Relaxed structures: Hf

The crystal structure of Hf was changed from hcp to Ibam or fcc. The composition was held, and the atoms and the lattice relaxed within each structure's symmetry.

Hf (Ibam), relaxed in r2SCAN (VASP):
{"group": "Ibam", "cell": {"a": 5.454, "b": 8.161, "c": 6.033}, "sites": [["Hf", "4a", 0, 0, 0.25], ["Hf", "8j", 0.0877, 0.3223, 0]]}

Hf (Ibam), relaxed in PBEsol (GPAW):
{"group": "Ibam", "cell": {"a": 5.401, "b": 8.083, "c": 6.006}, "sites": [["Hf", "4a", 0, 0, 0.25], ["Hf", "8j", 0.0842, 0.323, 0]]}
